Triclinic In2Al2AsSb3 from first principles

The starting structure is that of AlSb (F-43m), with 1/2 of the Al replaced by In and 1/4 of the Sb replaced by As in one ordered arrangement.

How was it computed?
We optimised the atoms and lattice with plane-wave HSE06 in our DFT code. We then ran r2SCAN+SOC (our DFT code) on the result. For comparison we relaxed it with r2SCAN (our DFT code).

Computing times, on virtual CPUs of a shared AMD EPYC server
Method | k-points | One run
HSE06 (our DFT code) | 6×6×4 | 71 s on 6 CPUs
HSE06 (VASP) | 4×4×2 | not given
r2SCAN (our DFT code) | 6×6×4 | 1.7 min on 1 CPU
r2SCAN+SOC (our DFT code) | 6×6×4 | 1.8 min on 4 CPUs
HSE12s (our DFT code) | 4×4×2 | 2.5 min on 1 CPU
One run is the wall time to compute the 8-atom cell from scratch, at fixed geometry with those k-points, plus any analysis of its bands, orbitals and charges, which differs between methods. Semilocal runs correct the energies, forces and stresses of HSE06 (VASP) and HSE12s (our DFT code) for a coarse k-mesh, and a single run's time leaves them out.

To within 0.02 Å, the relaxed crystal has the higher symmetry Cm. In a test of crystals so near a higher symmetry, about one in twenty had stopped over 1 meV per atom short of its minimum.

Where are the atoms?
The crystal is triclinic (P1). Its primitive cell in POSCAR format:
In2Al2AsSb3
1.0
-7.3281 -2.1995 0.0046
-7.3281 2.1996 0.0046
1.3371 0 -7.521
Al As In Sb
2 1 2 3
Direct
0.4948 0.4957 0.4945
0.747 0.7462 0.2386
0.1965 0.1958 0.0795
0.0117 0.0127 0.009
0.2472 0.2461 0.7595
0.9312 0.932 0.3171
0.4414 0.4425 0.8064
0.6802 0.6791 0.5454

What does the calculation predict?
Property | HSE06 | r2SCAN | r2SCAN+SOC
Band gap (eV) | 0.77 | 0.53 | 0.40
Formation energy (eV/atom) | −0.284 | −0.288 | n/a
Volume per atom (Å³) | 30.30 | 30.39 | n/a
Harmonic-mean electron mass (m_e) | n/a | 0.070 | 0.065

In HSE06 the gap is direct; the valence edge is mainly Sb p; the conduction edge is mainly Sb s, Al s and In s. The machine-learned potential PET-OMAD-S+D3(BJ) disagrees on the formation energy, giving −0.046 eV/atom. PBEsol in our DFT code disagrees on the formation energy, giving −0.124 eV/atom.

What is known of its stability?
At 0 K, PBEsol in our DFT code finds no imaginary vibration at the zone centre.